Relaxed structures: HfSn3O8

One point defect at a time was put into HfSn3O8: Sn vacancy (site 3 of 3); O interstitial. The perfect cell has 36 atoms. Its lattice was held, and the atoms relaxed.

HfSn3O8 (Cm), relaxed in HSE06:
{"group": "Cm", "cell": {"a": 15.161, "b": 3.191, "c": 10.666, "beta": 134.61}, "sites": [["Hf", "2a", 0.1633, 0, 0.5129], ["O", "2a", 0.0376, 0.5, 0.3724], ["O", "2a", 0.1582, 0, 0.9511], ["O", "2a", 0.159, 0, 0.7024], ["O", "2a", 0.2178, 0, 0.3733], ["O", "2a", 0.284, 0.5, 0.6246], ["O", "2a", 0.3394, 0.5, 0.0495], ["O", "2a", 0.344, 0.5, 0.3021], ["O", "2a", 0.4608, 0, 0.6232], ["Sn", "2a", 0.1499, 0.5, 0.8196], ["Sn", "2a", 0.337, 0.5, 0.4864], ["Sn", "2a", 0.3491, 0, 0.1824]]}

HfSn3O8 (Cm), relaxed in r2SCAN+D3(BJ)-ATM:
{"group": "Cm", "cell": {"a": 15.112, "b": 3.194, "c": 10.62, "beta": 134.53}, "sites": [["Hf", "2a", 0.1634, 0, 0.5132], ["O", "2a", 0.0382, 0.5, 0.3721], ["O", "2a", 0.1577, 0, 0.9528], ["O", "2a", 0.1581, 0, 0.7015], ["O", "2a", 0.2163, 0, 0.3709], ["O", "2a", 0.2848, 0.5, 0.6267], ["O", "2a", 0.3402, 0.5, 0.0479], ["O", "2a", 0.3452, 0.5, 0.303], ["O", "2a", 0.4605, 0, 0.6235], ["Sn", "2a", 0.1495, 0.5, 0.8199], ["Sn", "2a", 0.3366, 0.5, 0.4861], ["Sn", "2a", 0.3496, 0, 0.1822]]}

A neutral Sn vacancy (site 3 of 3) in HfSn3O8 (Cm), 36-atom cell, spin-polarized, relaxed in HSE06:
35
Lattice="-0.0449 4.7858 7.5805 0.0449 4.7858 -7.5805 -7.5932 -4.7858 0.045" pbc="T T T"
Hf -3.583 3.201 -6.07
O -4.768 1.548 -5.369
O -7.133 0 -4.909
O -2.266 3.01 -4.662
Sn -6.143 1.611 -3.911
Sn -1.381 1.596 -3.658
O -5.314 0 -2.928
O -5.305 3.172 -2.89
O -0.252 3.131 -2.637
O -0.252 6.44 -2.637
O -2.846 1.55 -2.226
O -2.983 4.786 -2.083
Sn -3.928 0 -1.357
Sn -3.907 3.107 -1.399
O -4.763 4.786 -0.519
O -4.8 -1.579 -0.434
O -4.8 1.579 -0.434
O -2.865 3.18 0.413
O -2.865 6.392 0.413
O -2.847 0 0.461
Hf -3.628 4.786 1.411
Hf -3.628 1.584 1.51
O -4.813 3.237 2.212
O -4.769 0 2.31
O -7.234 -1.615 2.858
O -7.234 1.615 2.858
O -2.311 1.776 2.918
O -2.268 4.786 2.9
Sn -6.232 0 3.696
Sn -6.188 3.175 3.669
Sn -1.426 3.19 3.923
O -5.35 1.614 4.691
O -0.405 4.786 4.79
O -2.891 3.236 5.354
Sn -3.952 1.679 6.181

A neutral Sn vacancy (site 3 of 3) in HfSn3O8 (Cm), 36-atom cell, spin-polarized, relaxed in PBEsol:
35
Lattice="-0.056 4.7984 7.5785 0.056 4.7984 -7.5785 -7.6168 -4.7984 0.0559" pbc="T T T"
Hf -3.643 3.199 -6.074
O -4.798 1.559 -5.377
O -7.25 0 -4.691
O -2.336 2.997 -4.662
Sn -6.206 1.58 -3.893
Sn -1.341 1.627 -3.639
O -5.238 0 -2.922
O -5.286 3.181 -2.916
O -0.237 3.129 -2.672
O -0.237 6.467 -2.672
O -2.798 1.569 -2.191
O -2.922 4.798 -2.112
Sn -3.893 0 -1.375
Sn -3.881 3.149 -1.423
O -4.78 4.798 -0.486
O -4.798 -1.6 -0.442
O -4.798 1.6 -0.442
O -2.887 3.197 0.438
O -2.887 6.4 0.438
O -2.869 0 0.479
Hf -3.699 1.599 1.504
Hf -3.665 4.798 1.47
O -4.854 3.239 2.201
O -4.816 0 2.266
O -7.264 -1.602 2.816
O -7.264 1.602 2.816
O -2.392 1.802 2.916
O -2.286 4.798 2.934
Sn -6.256 0 3.698
Sn -6.262 3.219 3.685
Sn -1.397 3.171 3.94
O -5.342 1.618 4.662
O -0.383 4.798 4.818
O -2.854 3.229 5.388
Sn -3.937 1.65 6.156

A neutral Sn vacancy (site 3 of 3) in HfSn3O8 (Cm), 36-atom cell, spin-polarized, relaxed in r2SCAN:
35
Lattice="-0.053 4.7956 7.5786 0.053 4.7956 -7.5786 -7.5908 -4.7956 0.0531" pbc="T T T"
Hf -3.574 3.209 -6.068
O -4.755 1.558 -5.359
O -7.125 0 -4.912
O -2.253 3.033 -4.646
Sn -6.162 1.604 -3.913
Sn -1.366 1.598 -3.64
O -5.305 0 -2.918
O -5.305 3.17 -2.883
O -0.279 3.169 -2.674
O -0.279 6.422 -2.674
O -2.838 1.553 -2.216
O -2.977 4.796 -2.104
Sn -3.928 0 -1.355
Sn -3.896 3.123 -1.398
O -4.769 4.796 -0.5
O -4.795 -1.589 -0.418
O -4.795 1.589 -0.418
O -2.853 3.19 0.426
O -2.853 6.401 0.426
O -2.838 0 0.469
Hf -3.632 4.796 1.426
Hf -3.627 1.587 1.511
O -4.808 3.237 2.22
O -4.763 0 2.309
O -7.242 -1.607 2.846
O -7.242 1.607 2.846
O -2.306 1.763 2.933
O -2.275 4.796 2.916
Sn -6.228 0 3.701
Sn -6.215 3.191 3.666
Sn -1.419 3.197 3.938
O -5.358 1.625 4.695
O -0.395 4.796 4.813
O -2.891 3.242 5.362
Sn -3.949 1.672 6.181

A neutral Sn vacancy (site 3 of 3) in HfSn3O8 (Cm), 36-atom cell, spin-polarized, relaxed in r2SCAN+D3(BJ)-ATM:
35
Lattice="-0.0538 4.7907 7.556 0.0538 4.7907 -7.556 -7.5713 -4.7907 0.0539" pbc="T T T"
Hf -3.56 3.206 -6.048
O -4.741 1.557 -5.345
O -7.116 0 -4.906
O -2.242 3.039 -4.622
Sn -6.151 1.601 -3.905
Sn -1.36 1.597 -3.623
O -5.294 0 -2.912
O -5.292 3.165 -2.878
O -0.278 3.168 -2.659
O -0.278 6.413 -2.659
O -2.833 1.549 -2.207
O -2.966 4.791 -2.105
Sn -3.885 3.12 -1.394
Sn -3.925 0 -1.349
O -4.759 4.791 -0.499
O -4.789 -1.589 -0.413
O -4.789 1.589 -0.413
O -2.836 3.186 0.424
O -2.836 6.396 0.424
O -2.824 0 0.466
Hf -3.62 4.791 1.42
Hf -3.614 1.585 1.508
O -4.795 3.234 2.211
O -4.75 0 2.299
O -7.228 -1.605 2.831
O -7.228 1.605 2.831
O -2.296 1.752 2.934
O -2.269 4.791 2.911
Sn -6.213 0 3.689
Sn -6.205 3.189 3.651
Sn -1.414 3.194 3.933
O -5.346 1.625 4.678
O -0.389 4.791 4.806
O -2.886 3.242 5.349
Sn -3.939 1.671 6.162

A neutral O interstitial in HfSn3O8 (Cm), 36-atom cell, relaxed in HSE06:
37
Lattice="-0.0449 4.7858 7.5805 0.0449 4.7858 -7.5805 -7.5932 -4.7858 0.045" pbc="T T T"
Hf -3.669 3.157 -6.205
O -4.703 1.567 -5.296
O -7.125 -0.043 -4.757
O -2.169 3.137 -4.725
Sn -6.149 1.551 -3.862
Sn -1.331 1.564 -3.686
Sn -1.316 4.743 -3.716
O -5.233 -0.043 -2.909
O -5.295 3.126 -2.808
O -0.338 3.161 -2.805
O -0.338 6.325 -2.805
O -2.808 1.561 -2.299
O -2.812 4.743 -2.303
Sn -3.818 -0.043 -1.429
Sn -3.81 3.153 -1.417
O -4.69 -1.654 -0.518
O -4.69 1.568 -0.518
O -4.695 4.743 -0.462
O -2.773 -0.043 0.423
O -2.828 3.139 0.446
O -2.828 6.347 0.446
Hf -3.714 1.543 1.375
Hf -3.701 4.743 1.43
O -5.198 -0.043 1.453
O -4.748 3.132 2.285
O -4.488 -0.043 2.733
O -7.161 -1.59 2.903
O -7.161 1.503 2.903
O -2.214 1.562 2.855
O -2.235 4.743 2.881
Sn -6.194 3.148 3.718
Sn -6.267 -0.043 3.937
Sn -1.376 3.135 3.895
O -5.34 1.574 4.772
O -0.463 4.743 4.87
O -2.853 3.138 5.282
Sn -3.855 1.547 6.163

A neutral O interstitial in HfSn3O8 (Cm), 36-atom cell, relaxed in PBEsol:
37
Lattice="-0.056 4.7984 7.5785 0.056 4.7984 -7.5785 -7.6168 -4.7984 0.0559" pbc="T T T"
Hf -3.676 3.167 -6.192
O -4.712 1.572 -5.299
O -7.147 -0.043 -4.779
O -2.171 3.144 -4.732
Sn -6.166 1.555 -3.86
Sn -1.325 1.568 -3.687
Sn -1.312 4.755 -3.718
O -5.241 -0.043 -2.906
O -5.312 3.132 -2.799
O -0.329 3.169 -2.782
O -0.329 6.341 -2.782
O -2.808 1.565 -2.29
O -2.818 4.755 -2.301
Sn -3.821 -0.043 -1.417
Sn -3.817 3.16 -1.405
O -4.717 -1.657 -0.503
O -4.717 1.57 -0.503
O -4.719 4.755 -0.448
O -2.775 -0.043 0.448
O -2.834 3.146 0.469
O -2.834 6.365 0.469
Hf -3.732 1.545 1.386
Hf -3.722 4.755 1.439
O -5.216 -0.043 1.46
O -4.768 3.14 2.279
O -4.478 -0.043 2.75
O -2.227 1.568 2.847
O -7.191 -1.592 2.877
O -7.191 1.505 2.877
O -2.253 4.755 2.874
Sn -6.222 3.157 3.719
Sn -6.293 -0.043 3.936
Sn -1.381 3.144 3.892
O -5.368 1.58 4.78
O -0.468 4.755 4.89
O -2.864 3.146 5.288
Sn -3.873 1.552 6.173

A neutral O interstitial in HfSn3O8 (Cm), 36-atom cell, relaxed in r2SCAN:
37
Lattice="-0.053 4.7956 7.5786 0.053 4.7956 -7.5786 -7.5908 -4.7956 0.0531" pbc="T T T"
Hf -3.661 3.163 -6.196
O -4.697 1.572 -5.295
O -7.125 -0.043 -4.764
O -2.163 3.141 -4.725
Sn -6.145 1.554 -3.86
Sn -1.324 1.566 -3.68
Sn -1.313 4.752 -3.712
O -5.225 -0.043 -2.908
O -5.292 3.131 -2.807
O -0.33 3.168 -2.791
O -0.33 6.337 -2.791
O -2.804 1.565 -2.293
O -2.813 4.752 -2.303
Sn -3.816 -0.043 -1.422
Sn -3.81 3.158 -1.41
O -4.7 -1.657 -0.508
O -4.7 1.571 -0.508
O -4.703 4.752 -0.453
O -2.77 -0.043 0.432
O -2.822 3.145 0.454
O -2.822 6.36 0.454
Hf -3.714 1.546 1.382
Hf -3.703 4.752 1.434
O -5.205 -0.043 1.469
O -4.75 3.137 2.284
O -4.455 -0.043 2.757
O -7.168 -1.595 2.889
O -7.168 1.508 2.889
O -2.216 1.569 2.854
O -2.244 4.752 2.884
Sn -6.198 3.155 3.719
Sn -6.264 -0.043 3.92
Sn -1.377 3.143 3.898
O -5.345 1.578 4.772
O -0.458 4.752 4.877
O -2.857 3.145 5.286
Sn -3.863 1.551 6.169

A neutral O interstitial in HfSn3O8 (Cm), 36-atom cell, relaxed in r2SCAN+D3(BJ)-ATM:
37
Lattice="-0.0538 4.7907 7.556 0.0538 4.7907 -7.556 -7.5713 -4.7907 0.0539" pbc="T T T"
Hf -3.649 3.159 -6.177
O -4.683 1.57 -5.281
O -7.11 -0.043 -4.757
O -2.154 3.136 -4.709
Sn -6.131 1.552 -3.85
Sn -1.319 1.564 -3.665
Sn -1.308 4.748 -3.698
O -5.211 -0.043 -2.903
O -5.278 3.127 -2.802
O -0.326 3.165 -2.774
O -0.326 6.33 -2.774
O -2.799 1.563 -2.284
O -2.808 4.748 -2.295
Sn -3.809 -0.043 -1.416
Sn -3.803 3.155 -1.405
O -4.696 -1.656 -0.505
O -4.696 1.57 -0.505
O -4.699 4.748 -0.45
O -2.758 -0.043 0.429
O -2.807 3.141 0.45
O -2.807 6.354 0.45
Hf -3.702 1.545 1.379
Hf -3.692 4.748 1.43
O -5.193 -0.043 1.47
O -4.737 3.134 2.275
O -4.433 -0.043 2.754
O -2.208 1.568 2.847
O -7.154 -1.594 2.874
O -7.154 1.507 2.874
O -2.238 4.748 2.879
Sn -6.184 3.152 3.706
Sn -6.247 -0.043 3.903
Sn -1.373 3.14 3.891
O -5.332 1.577 4.754
O -0.453 4.748 4.869
O -2.853 3.142 5.272
Sn -3.857 1.549 6.151
